Crystal record: MgCuNi2C (P4/mmm)

MgCuNi2C was built from MgFeNi2C (P4/mmm) by replacing Fe by Cu.

How was it computed?
We optimised the atoms and lattice with plane-wave PBEsol in our DFT code, keeping the symmetry. We then ran the hybrid HSE06 (VASP) on the result. For comparison we relaxed it with the machine-learned potential PET-OMat-S.

Computing times, on virtual CPUs of a shared Intel Xeon server
Method | k-points | One run
PBEsol (our DFT code) | 10×10×10 | 45 s on 1 CPU
r2SCAN (our DFT code) | 10×10×10 | 30 s on 1 CPU
MVS (VASP) | 10×10×10 | not given
HSE06 (VASP) | 8×8×8 | not given
PET-OMat-S | n/a | under 1 s on 1 CPU
PBEsol+DMFT (w2dynamics) | 16×16×16 | not given
One run is the wall time to compute the 5-atom cell from scratch, at fixed geometry with those k-points, plus any analysis of its bands, orbitals and charges, which differs between methods. HSE06 (VASP) takes its exact exchange from every second k-point along each axis. DMFT's k-points and times are for primitive cells, which can have fewer atoms, and one run covers its bands and all the iterations of its loop.

The properties listed below are for a state with no moment on Ni. The formation energy's elemental references include diamond-cubic C. HSE06 tends to make a metal's bands too wide and its moments too large, so a GGA is often nearer to measurement. The density of states is a broadened average over interpolated bands, and can be 20% or more from the value at the Fermi level itself.

Where are the atoms?
{"space_group": "P4/mmm (No. 123)", "abc_angstrom": [3.776, 3.776, 3.877], "angles": [90, 90, 90], "sites": [["C", "1d", 0.5, 0.5, 0.5], ["Mg", "1a", 0, 0, 0], ["Cu", "1c", 0.5, 0.5, 0], ["Ni", "2e", 0, 0.5, 0.5]]}

What is known of its stability?
At 0 K, PBEsol finds no imaginary vibration at the zone centre, though PET-OMat-S finds it unstable, with imaginary vibration in a supercell of 40 atoms (down to 49i cm⁻¹).

What does the calculation predict?
Property | Method and value
Formation energy (eV/atom) | PBEsol gives −0.053, PET-OMat-S gives −0.045
Volume per atom (Å³) | PBEsol gives 11.06, PET-OMat-S gives 11.38
Bulk modulus (GPa) | PBEsol gives 178, PET-OMat-S gives 161
Density of states at E_F (states/eV per atom) | PBEsol gives 0.52, HSE06 gives 0.29
Shear modulus (GPa) | PBEsol gives 74, PET-OMat-S gives 61
Debye temperature from elasticity (K) | PBEsol gives 503, PET-OMat-S gives 461

It has no band gap in PBEsol, and the states at the Fermi level are mainly Ni d. It has none in HSE06 either. The hybrid HSE06 in our DFT code has no result, as its electronic state failed the program's own checks. Dynamical mean-field theory (PBEsol+DMFT in w2dynamics; U = 8.5 eV and J = 0.93 eV on Ni d) describes the paramagnet at 600 K. Such results depend on U and J. The paramagnet is a Fermi liquid. It has a mass enhancement of 1.2 and no large unscreened d moment.